Crystal record: AgHoO2 (R-3m)

This crystal was derived from NaHoS2 (R-3m) by replacing S by O, then replacing Na by Ag.

We optimised the atoms and lattice with plane-wave PBEsol in our DFT code, keeping the symmetry. For comparison we relaxed it with the hybrid HSE06 (our DFT code) and the machine-learned potential SevenNet-0.

Computing times, on virtual CPUs of a shared AMD EPYC server
Method | k-points | One run
PBEsol (our DFT code) | 13×13×13 | 2.3 min on 1 CPU
r2SCAN (VASP) | 13×13×13 | not given
r2SCAN-L (VASP) | 13×13×13 | not given
HSE06 (our DFT code) | 12×12×12 | 3.9 min on 16 CPUs
SevenNet-0 | n/a | under 1 s on 1 CPU
One run is the wall time to compute the 4-atom cell from scratch, at fixed geometry with those k-points, plus any analysis of its bands, orbitals and charges, which differs between methods.

A machine-learned potential finds that this structure, once disturbed, distorts and gains at least 163 meV per atom. PBEsol: Without U the 4f levels lie too near the Fermi level. HSE06: An open 4f shell can settle in one of several states, which need not be the lowest. Bulk AgHoO2 was computed with parallel spins. At its relaxed geometry under PBEsol, the lower of two antiparallel starts ends about 45 meV per magnetic atom lower, so the moment, gap and stability given are not the ground state's.

The crystal is trigonal (R-3m). Its primitive cell in POSCAR format:
AgHoO2
1.0
1.7219 2.9825 0
-1.7219 2.9825 0
0 -1.9883 5.325
Ag O Ho
1 2 1
Direct
0 0 0
0.2348 0.2348 0.7043
0.7652 0.7652 0.2957
0.5 0.5 0.5

At 0 K, SevenNet-0 finds it unstable against strain.

Band gap (eV): PBEsol gives 0.07, HSE06 gives 2.43
Formation energy (eV/atom): PBEsol gives −2.050, SevenNet-0 gives −2.198
Spin moment per atom (μB): PBEsol gives 1.00, HSE06 gives 1.00
Volume per atom (Å³): PBEsol gives 13.67, HSE06 gives 14.35, SevenNet-0 gives 14.49

The PBEsol gap is so narrow that the bands may be crossed or inverted.